Computed properties of NbMo3Si3Ge (Pm)

This crystal was built from NbTi3Si3Ge (Pm; itself made from TiSi by substitution) by replacing Ti by Mo.

Quantum ESPRESSO relaxed the cell in PBEsol, with GBRV 1.5 ultrasoft PBEsol pseudopotentials, cutoffs of 50 Ry for the orbitals and 400 Ry for the density, and Gaussian smearing of 0.1 eV. A copy was also relaxed with the machine-learned potential PET-OMat-S.

Computing times, on virtual CPUs of a shared server
Method | k-points | One run
PBEsol (Quantum ESPRESSO) | 9×11×5 | 3.8 min on 8 CPUs
r2SCAN (VASP) | 9×11×5 | not given
PET-OMat-S | n/a | under 1 s on 1 CPU
One run is the wall time to compute the 8-atom cell from scratch, at fixed geometry with those k-points, plus any analysis of its bands, orbitals and charges, which differs between methods.

The cell's proportions changed by 41% as it relaxed. The density of states is a broadened average over interpolated bands, and can be 20% or more from the value at the Fermi level itself.

data_NbMo3Si3Ge
_symmetry_space_group_name_H-M 'Pm'
_symmetry_Int_Tables_number 6
_cell_length_a 5.357
_cell_length_b 3.09
_cell_length_c 7.275
_cell_angle_alpha 90
_cell_angle_beta 90.07
_cell_angle_gamma 90
loop_
_atom_site_label
_atom_site_fract_x
_atom_site_fract_y
_atom_site_fract_z
Si1 0.3461 0 0.258
Si2 0.8582 0.5 0.7477
Si3 0.8829 0.5 0.2523
Mo1 0.0291 0 0.5062
Mo2 0.5368 0.5 0.4865
Mo3 0.0295 0 0.9938
Ge1 0.3766 0 0.7426
Nb1 0.5348 0.5 0.0129

At 0 K, PET-OMat-S finds no imaginary vibration in a supercell of 64 atoms.

Method | Formation energy (eV/atom) | Volume per atom (Å³) | Bulk modulus (GPa) | Density of states at E_F (states/eV per atom)
PBEsol | −0.301 | 15.05 | n/a | 0.48
PET-OMat-S | −0.243 | 15.52 | 183 | n/a

It has no band gap in PBEsol, and the states at the Fermi level are mainly Mo d.